Relaxed structures: GePb2Te3

Hydrostatic pressure was applied to GePb2Te3. The atoms and the lattice relaxed at each pressure.

GePb2Te3 (P-3m1), relaxed in HSE06 (our DFT code):
{"group": "P-3m1", "cell": {"a": 4.461, "c": 11.05}, "sites": [["Ge", "1a", 0, 0, 0], ["Pb", "2d", "1/3", "2/3", 0.3235], ["Te", "1b", 0, 0, 0.5], ["Te", "2d", "1/3", "2/3", 0.8551]]}

GePb2Te3 (P-3m1), relaxed in optB88-vdW (VASP):
{"group": "P-3m1", "cell": {"a": 4.502, "c": 11.128}, "sites": [["Ge", "1a", 0, 0, 0], ["Pb", "2d", "1/3", "2/3", 0.3242], ["Te", "1b", 0, 0, 0.5], ["Te", "2d", "1/3", "2/3", 0.8531]]}

GePb2Te3 (P-3m1), relaxed in vdW-DF3-opt1 (Quantum ESPRESSO):
{"group": "P-3m1", "cell": {"a": 4.438, "c": 10.989}, "sites": [["Ge", "1a", 0, 0, 0], ["Pb", "2d", "1/3", "2/3", 0.3235], ["Te", "1b", 0, 0, 0.5], ["Te", "2d", "1/3", "2/3", 0.8548]]}

GePb2Te3 (P-3m1), relaxed in CAM-B3LYP (our DFT code):
{"group": "P-3m1", "cell": {"a": 4.528, "c": 11.171}, "sites": [["Ge", "1a", 0, 0, 0], ["Pb", "2d", "1/3", "2/3", 0.3249], ["Te", "1b", 0, 0, 0.5], ["Te", "2d", "1/3", "2/3", 0.8522]]}

GePb2Te3 (P-3m1), relaxed in LDA (CP2K):
{"group": "P-3m1", "cell": {"a": 4.37, "c": 10.807}, "sites": [["Ge", "1a", 0, 0, 0], ["Pb", "2d", "1/3", "2/3", 0.3246], ["Te", "1b", 0, 0, 0.5], ["Te", "2d", "1/3", "2/3", 0.8527]]}

GePb2Te3 (P-3m1), at 2 GPa, relaxed in HSE06 (our DFT code):
{"group": "P-3m1", "cell": {"a": 4.399, "c": 10.914}, "sites": [["Ge", "1a", 0, 0, 0], ["Pb", "2d", "1/3", "2/3", 0.3232], ["Te", "1b", 0, 0, 0.5], ["Te", "2d", "1/3", "2/3", 0.8555]]}

GePb2Te3 (P-3m1), at 2 GPa, relaxed in PBEsol (our DFT code):
{"group": "P-3m1", "cell": {"a": 4.352, "c": 10.812}, "sites": [["Ge", "1a", 0, 0, 0], ["Pb", "2d", "1/3", "2/3", 0.3228], ["Te", "1b", 0, 0, 0.5], ["Te", "2d", "1/3", "2/3", 0.8561]]}

GePb2Te3 (P-3m1), at 2 GPa, relaxed in r2SCAN (our DFT code):
{"group": "P-3m1", "cell": {"a": 4.411, "c": 10.948}, "sites": [["Ge", "1a", 0, 0, 0], ["Pb", "2d", "1/3", "2/3", 0.3233], ["Te", "1b", 0, 0, 0.5], ["Te", "2d", "1/3", "2/3", 0.855]]}

GePb2Te3 (P-3m1), at 2 GPa, relaxed in optB88-vdW (VASP):
{"group": "P-3m1", "cell": {"a": 4.437, "c": 10.987}, "sites": [["Ge", "1a", 0, 0, 0], ["Pb", "2d", "1/3", "2/3", 0.3239], ["Te", "1b", 0, 0, 0.5], ["Te", "2d", "1/3", "2/3", 0.8536]]}

GePb2Te3 (P-3m1), at 2 GPa, relaxed in CAM-B3LYP (our DFT code):
{"group": "P-3m1", "cell": {"a": 4.463, "c": 11.022}, "sites": [["Ge", "1a", 0, 0, 0], ["Pb", "2d", "1/3", "2/3", 0.3246], ["Te", "1b", 0, 0, 0.5], ["Te", "2d", "1/3", "2/3", 0.8527]]}

GePb2Te3 (P-3m1), at 2 GPa, relaxed in LDA (CP2K):
{"group": "P-3m1", "cell": {"a": 4.317, "c": 10.683}, "sites": [["Ge", "1a", 0, 0, 0], ["Pb", "2d", "1/3", "2/3", 0.3244], ["Te", "1b", 0, 0, 0.5], ["Te", "2d", "1/3", "2/3", 0.853]]}

GePb2Te3 (P-3m1), at 4 GPa, relaxed in HSE06 (our DFT code):
{"group": "P-3m1", "cell": {"a": 4.346, "c": 10.801}, "sites": [["Ge", "1a", 0, 0, 0], ["Pb", "2d", "1/3", "2/3", 0.323], ["Te", "1b", 0, 0, 0.5], ["Te", "2d", "1/3", "2/3", 0.8558]]}

GePb2Te3 (P-3m1), at 4 GPa, relaxed in PBEsol (our DFT code):
{"group": "P-3m1", "cell": {"a": 4.303, "c": 10.703}, "sites": [["Ge", "1a", 0, 0, 0], ["Pb", "2d", "1/3", "2/3", 0.3226], ["Te", "1b", 0, 0, 0.5], ["Te", "2d", "1/3", "2/3", 0.8564]]}

GePb2Te3 (P-3m1), at 4 GPa, relaxed in r2SCAN (our DFT code):
{"group": "P-3m1", "cell": {"a": 4.357, "c": 10.835}, "sites": [["Ge", "1a", 0, 0, 0], ["Pb", "2d", "1/3", "2/3", 0.323], ["Te", "1b", 0, 0, 0.5], ["Te", "2d", "1/3", "2/3", 0.8553]]}

GePb2Te3 (P-3m1), at 4 GPa, relaxed in optB88-vdW (VASP):
{"group": "P-3m1", "cell": {"a": 4.383, "c": 10.872}, "sites": [["Ge", "1a", 0, 0, 0], ["Pb", "2d", "1/3", "2/3", 0.3237], ["Te", "1b", 0, 0, 0.5], ["Te", "2d", "1/3", "2/3", 0.854]]}

GePb2Te3 (P-3m1), at 4 GPa, relaxed in CAM-B3LYP (our DFT code):
{"group": "P-3m1", "cell": {"a": 4.406, "c": 10.904}, "sites": [["Ge", "1a", 0, 0, 0], ["Pb", "2d", "1/3", "2/3", 0.3244], ["Te", "1b", 0, 0, 0.5], ["Te", "2d", "1/3", "2/3", 0.853]]}

GePb2Te3 (P-3m1), at 4 GPa, relaxed in LDA (CP2K):
{"group": "P-3m1", "cell": {"a": 4.271, "c": 10.579}, "sites": [["Ge", "1a", 0, 0, 0], ["Pb", "2d", "1/3", "2/3", 0.3242], ["Te", "1b", 0, 0, 0.5], ["Te", "2d", "1/3", "2/3", 0.8532]]}

GePb2Te3 (P-3m1), at 6 GPa, relaxed in HSE06 (our DFT code):
{"group": "P-3m1", "cell": {"a": 4.3, "c": 10.703}, "sites": [["Ge", "1a", 0, 0, 0], ["Pb", "2d", "1/3", "2/3", 0.3228], ["Te", "1b", 0, 0, 0.5], ["Te", "2d", "1/3", "2/3", 0.8561]]}

GePb2Te3 (P-3m1), at 6 GPa, relaxed in PBEsol (our DFT code):
{"group": "P-3m1", "cell": {"a": 4.259, "c": 10.614}, "sites": [["Ge", "1a", 0, 0, 0], ["Pb", "2d", "1/3", "2/3", 0.3224], ["Te", "1b", 0, 0, 0.5], ["Te", "2d", "1/3", "2/3", 0.8567]]}

GePb2Te3 (P-3m1), at 6 GPa, relaxed in r2SCAN (our DFT code):
{"group": "P-3m1", "cell": {"a": 4.311, "c": 10.736}, "sites": [["Ge", "1a", 0, 0, 0], ["Pb", "2d", "1/3", "2/3", 0.3228], ["Te", "1b", 0, 0, 0.5], ["Te", "2d", "1/3", "2/3", 0.8556]]}

GePb2Te3 (P-3m1), at 6 GPa, relaxed in optB88-vdW (VASP):
{"group": "P-3m1", "cell": {"a": 4.336, "c": 10.772}, "sites": [["Ge", "1a", 0, 0, 0], ["Pb", "2d", "1/3", "2/3", 0.3234], ["Te", "1b", 0, 0, 0.5], ["Te", "2d", "1/3", "2/3", 0.8544]]}

GePb2Te3 (P-3m1), at 6 GPa, relaxed in vdW-DF3-opt1 (Quantum ESPRESSO):
{"group": "P-3m1", "cell": {"a": 4.283, "c": 10.652}, "sites": [["Ge", "1a", 0, 0, 0], ["Pb", "2d", "1/3", "2/3", 0.3228], ["Te", "1b", 0, 0, 0.5], ["Te", "2d", "1/3", "2/3", 0.8557]]}

GePb2Te3 (P-3m1), at 6 GPa, relaxed in CAM-B3LYP (our DFT code):
{"group": "P-3m1", "cell": {"a": 4.359, "c": 10.797}, "sites": [["Ge", "1a", 0, 0, 0], ["Pb", "2d", "1/3", "2/3", 0.3241], ["Te", "1b", 0, 0, 0.5], ["Te", "2d", "1/3", "2/3", 0.8534]]}

GePb2Te3 (P-3m1), at 6 GPa, relaxed in LDA (CP2K):
{"group": "P-3m1", "cell": {"a": 4.231, "c": 10.487}, "sites": [["Ge", "1a", 0, 0, 0], ["Pb", "2d", "1/3", "2/3", 0.3239], ["Te", "1b", 0, 0, 0.5], ["Te", "2d", "1/3", "2/3", 0.8535]]}
